Relaxed structures: Cs2Ge2Br3I3

In Cs2Ge2Br3I3, every Cs atom was replaced by K, Rb or Tl. Each began in the structure of Cs2Ge2Br3I3, and the atoms and the lattice relaxed within its symmetry.

Cs2Ge2Br3I3 (Cm), relaxed in PBEsol (GPAW):
{"group": "Cm", "cell": {"a": 8.139, "b": 8.085, "c": 11.402, "beta": 90.57}, "sites": [["Br", "2a", 0.0135, 0.5, 0.9952], ["Br", "4b", 0.2623, 0.2352, 0.2391], ["Cs", "2a", 0.0006, 0, 0.0078], ["Cs", "2a", 0.0057, 0, 0.489], ["Ge", "2a", 0.0014, 0.5, 0.7682], ["Ge", "2a", 0.4734, 0, 0.2465], ["I", "2a", 0.0079, 0.5, 0.4919], ["I", "4b", 0.2545, 0.2498, 0.7527]]}

Rb2Ge2Br3I3 (Cm), held on the lattice of Cs2Ge2Br3I3, relaxed in PBEsol (GPAW):
{"group": "Cm", "cell": {"a": 8.138, "b": 8.084, "c": 11.402, "beta": 90.58}, "sites": [["Br", "2a", 0.023, 0.5, 0.9924], ["Br", "4b", 0.2593, 0.2334, 0.2308], ["Ge", "2a", 0.0073, 0.5, 0.7658], ["Ge", "2a", 0.4711, 0, 0.2416], ["I", "2a", 0.0072, 0.5, 0.4884], ["I", "4b", 0.2604, 0.2502, 0.7511], ["Rb", "2a", 0.0077, 0, 0.5103], ["Rb", "2a", 0.4803, 0.5, 0.0196]]}
